Relaxed structures: Hf8Al2C3N3

In Hf8Al2C3N3, one N atom in 9 (site 2 of 2) was replaced by O, P or As. All runs used one cell of 48 atoms, in which the atoms and the lattice relaxed.

O substituting for N (site 2 of 2) in Hf8Al2C3N3 (P-3m1), 1 in 9, relaxed in r2SCAN:
{"group": "P31m", "cell": {"a": 5.627, "c": 24.665}, "sites": [["Al", "1a", 0, 0, 0.7467], ["Al", "2b", "1/3", "2/3", 0.7468], ["Al", "3c", 0, 0.3346, 0.2531], ["C", "1a", 0, 0, 0.1111], ["C", "2b", "1/3", "2/3", 0.111], ["C", "3c", 0, 0.3333, 0.8889], ["C", "3c", 0, 0.6667, 0], ["Hf", "1a", 0, 0, 0.5528], ["Hf", "1a", 0, 0, 0.9473], ["Hf", "2b", "1/3", "2/3", 0.5545], ["Hf", "2b", "1/3", "2/3", 0.9473], ["Hf", "3c", 0, 0.3334, 0.0528], ["Hf", "3c", 0, 0.3471, 0.4469], ["Hf", "3c", 0, 0.6607, 0.3444], ["Hf", "3c", 0, 0.6665, 0.6547], ["Hf", "3c", 0, 0.6666, 0.1589], ["Hf", "3c", 0, 0.6667, 0.8412], ["N", "2b", "1/3", "2/3", 0.3962], ["N", "3c", 0, 0.3321, 0.6038], ["N", "3c", 0, 0.6676, 0.4993], ["O", "1a", 0, 0, 0.3989]]}

O substituting for N (site 2 of 2) in Hf8Al2C3N3 (P-3m1), 1 in 9, relaxed in PBEsol:
{"group": "P31m", "cell": {"a": 5.596, "c": 24.512}, "sites": [["Al", "1a", 0, 0, 0.7468], ["Al", "2b", "1/3", "2/3", 0.7469], ["Al", "3c", 0, 0.3345, 0.2531], ["C", "1a", 0, 0, 0.1109], ["C", "2b", "1/3", "2/3", 0.1108], ["C", "3c", 0, 0.3333, 0.8892], ["C", "3c", 0, 0.6667, 0.0001], ["Hf", "1a", 0, 0, 0.5527], ["Hf", "1a", 0, 0, 0.9474], ["Hf", "2b", "1/3", "2/3", 0.5541], ["Hf", "2b", "1/3", "2/3", 0.9474], ["Hf", "3c", 0, 0.3334, 0.0528], ["Hf", "3c", 0, 0.3456, 0.447], ["Hf", "3c", 0, 0.6613, 0.3448], ["Hf", "3c", 0, 0.6665, 0.6542], ["Hf", "3c", 0, 0.6666, 0.1587], ["Hf", "3c", 0, 0.6667, 0.8414], ["N", "2b", "1/3", "2/3", 0.3955], ["N", "3c", 0, 0.3323, 0.6044], ["N", "3c", 0, 0.6674, 0.4993], ["O", "1a", 0, 0, 0.3976]]}

P substituting for N (site 2 of 2) in Hf8Al2C3N3 (P-3m1), 1 in 9, relaxed in r2SCAN:
{"group": "P31m", "cell": {"a": 5.66, "c": 24.84}, "sites": [["Al", "1a", 0, 0, 0.748], ["Al", "2b", "1/3", "2/3", 0.748], ["Al", "3c", 0, 0.323, 0.2498], ["C", "1a", 0, 0, 0.1088], ["C", "2b", "1/3", "2/3", 0.109], ["C", "3c", 0, 0.3333, 0.8888], ["C", "3c", 0, 0.6667, 0.9988], ["Hf", "1a", 0, 0, 0.556], ["Hf", "1a", 0, 0, 0.9467], ["Hf", "2b", "1/3", "2/3", 0.5572], ["Hf", "2b", "1/3", "2/3", 0.9467], ["Hf", "3c", 0, 0.3333, 0.051], ["Hf", "3c", 0, 0.3456, 0.4497], ["Hf", "3c", 0, 0.638, 0.3415], ["Hf", "3c", 0, 0.6667, 0.8417], ["Hf", "3c", 0, 0.6668, 0.1561], ["Hf", "3c", 0, 0.6673, 0.657], ["N", "2b", "1/3", "2/3", 0.3973], ["N", "3c", 0, 0.3327, 0.6061], ["N", "3c", 0, 0.6655, 0.5038], ["P", "1a", 0, 0, 0.391]]}

P substituting for N (site 2 of 2) in Hf8Al2C3N3 (P-3m1), 1 in 9, relaxed in PBEsol:
{"group": "P31m", "cell": {"a": 5.63, "c": 24.682}, "sites": [["Al", "1a", 0, 0, 0.2518], ["Al", "2b", "1/3", "2/3", 0.2519], ["Al", "3c", 0, 0.3226, 0.7503], ["C", "1a", 0, 0, 0.8913], ["C", "2b", "1/3", "2/3", 0.8913], ["C", "3c", 0, 0.3333, 0.111], ["C", "3c", 0, 0.6667, 0.0011], ["Hf", "1a", 0, 0, 0.0533], ["Hf", "1a", 0, 0, 0.4443], ["Hf", "2b", "1/3", "2/3", 0.0533], ["Hf", "2b", "1/3", "2/3", 0.4431], ["Hf", "3c", 0, 0.3333, 0.949], ["Hf", "3c", 0, 0.3468, 0.55], ["Hf", "3c", 0, 0.6363, 0.6581], ["Hf", "3c", 0, 0.6666, 0.8441], ["Hf", "3c", 0, 0.6667, 0.1581], ["Hf", "3c", 0, 0.6673, 0.3435], ["N", "2b", "1/3", "2/3", 0.6033], ["N", "3c", 0, 0.3328, 0.3933], ["N", "3c", 0, 0.6665, 0.4964], ["P", "1a", 0, 0, 0.6092]]}

As substituting for N (site 2 of 2) in Hf8Al2C3N3 (P-3m1), 1 in 9, relaxed in r2SCAN:
{"group": "P31m", "cell": {"a": 5.674, "c": 24.863}, "sites": [["Al", "1a", 0, 0, 0.7483], ["Al", "2b", "1/3", "2/3", 0.7483], ["Al", "3c", 0, 0.3171, 0.2489], ["As", "1a", 0, 0, 0.3916], ["C", "1a", 0, 0, 0.1083], ["C", "2b", "1/3", "2/3", 0.1085], ["C", "3c", 0, 0.3333, 0.8886], ["C", "3c", 0, 0.6667, 0.9985], ["Hf", "1a", 0, 0, 0.5558], ["Hf", "1a", 0, 0, 0.9464], ["Hf", "2b", "1/3", "2/3", 0.5585], ["Hf", "2b", "1/3", "2/3", 0.9465], ["Hf", "3c", 0, 0.3333, 0.0506], ["Hf", "3c", 0, 0.358, 0.4511], ["Hf", "3c", 0, 0.6295, 0.34], ["Hf", "3c", 0, 0.6667, 0.8417], ["Hf", "3c", 0, 0.6667, 0.1554], ["Hf", "3c", 0, 0.6677, 0.6575], ["N", "2b", "1/3", "2/3", 0.3971], ["N", "3c", 0, 0.3325, 0.6069], ["N", "3c", 0, 0.6677, 0.5047]]}

As substituting for N (site 2 of 2) in Hf8Al2C3N3 (P-3m1), 1 in 9, relaxed in PBEsol:
{"group": "P31m", "cell": {"a": 5.643, "c": 24.707}, "sites": [["Al", "1a", 0, 0, 0.7485], ["Al", "2b", "1/3", "2/3", 0.7484], ["Al", "3c", 0, 0.3177, 0.2488], ["As", "1a", 0, 0, 0.3911], ["C", "1a", 0, 0, 0.1081], ["C", "2b", "1/3", "2/3", 0.1082], ["C", "3c", 0, 0.3333, 0.8889], ["C", "3c", 0, 0.6667, 0.9985], ["Hf", "1a", 0, 0, 0.5557], ["Hf", "1a", 0, 0, 0.9465], ["Hf", "2b", "1/3", "2/3", 0.5581], ["Hf", "2b", "1/3", "2/3", 0.9465], ["Hf", "3c", 0, 0.3333, 0.0505], ["Hf", "3c", 0, 0.3568, 0.4514], ["Hf", "3c", 0, 0.6274, 0.3406], ["Hf", "3c", 0, 0.6665, 0.1552], ["Hf", "3c", 0, 0.6667, 0.8419], ["Hf", "3c", 0, 0.6677, 0.657], ["N", "2b", "1/3", "2/3", 0.3968], ["N", "3c", 0, 0.3327, 0.6074], ["N", "3c", 0, 0.6686, 0.5045]]}
